Relaxed structures: GeSi2N4

In GeSi2N4, a fraction x of the Ge atoms was replaced by Hf. Every composition used one cell of 14 atoms with 2 of these sites, and the atoms and the lattice relaxed.

GeSi2N4 (Pm), relaxed in PBE (Quantum ESPRESSO):
{"group": "Pm", "cell": {"a": 7.789, "b": 2.987, "c": 7.819, "beta": 119.67}, "sites": [["Ge", "1b", 0.4012, 0.5, 0.1726], ["Ge", "1b", 0.8294, 0.5, 0.2298], ["N", "1a", 0.3152, 0, 0.0175], ["N", "1a", 0.333, 0, 0.6685], ["N", "1a", 0.704, 0, 0.6733], ["N", "1a", 0.9832, 0, 0.2996], ["N", "1b", 0.029, 0.5, 0.6952], ["N", "1b", 0.3055, 0.5, 0.3473], ["N", "1b", 0.6598, 0.5, 0.9579], ["N", "1b", 0.6704, 0.5, 0.3427], ["Si", "1a", 0.1701, 0, 0.762], ["Si", "1a", 0.2384, 0, 0.4152], ["Si", "1a", 0.5904, 0, 0.8206], ["Si", "1b", 0.7703, 0.5, 0.5977]]}

HfGeSi4N8 (Pm), unstable to distortion according to a learned potential, relaxed in PBE (Quantum ESPRESSO):
{"group": "Pm", "cell": {"a": 7.962, "b": 3.036, "c": 7.994, "beta": 119.41}, "sites": [["Ge", "1b", 0.2208, 0.5, 0.3969], ["Hf", "1b", 0.5993, 0.5, 0.8277], ["N", "1a", 0.0323, 0, 0.7085], ["N", "1a", 0.2943, 0, 0.313], ["N", "1a", 0.6612, 0, 0.3299], ["N", "1a", 0.6938, 0, 0.0048], ["N", "1b", 0.3094, 0.5, 0.6591], ["N", "1b", 0.3358, 0.5, 0.0275], ["N", "1b", 0.7142, 0.5, 0.6482], ["N", "1b", 0.958, 0.5, 0.3121], ["Si", "1a", 0.4089, 0, 0.1705], ["Si", "1a", 0.7765, 0, 0.5832], ["Si", "1a", 0.827, 0, 0.2483], ["Si", "1b", 0.1686, 0.5, 0.7701]]}

HfSi2N4 (Pm), relaxed in PBE (Quantum ESPRESSO):
{"group": "Pm", "cell": {"a": 7.951, "b": 3.086, "c": 7.99, "beta": 115.91}, "sites": [["Hf", "1b", 0.1639, 0.5, 0.4107], ["Hf", "1b", 0.2215, 0.5, 0.8429], ["N", "1a", 0.3102, 0, 0.014], ["N", "1a", 0.6693, 0, 0.3259], ["N", "1a", 0.6779, 0, 0.7033], ["N", "1a", 0.9951, 0, 0.2917], ["N", "1b", 0.3621, 0.5, 0.6869], ["N", "1b", 0.3669, 0.5, 0.3201], ["N", "1b", 0.6948, 0.5, 0.0217], ["N", "1b", 0.9414, 0.5, 0.6303], ["Si", "1a", 0.429, 0, 0.2534], ["Si", "1a", 0.7557, 0, 0.1565], ["Si", "1a", 0.8083, 0, 0.5696], ["Si", "1b", 0.6038, 0.5, 0.7729]]}
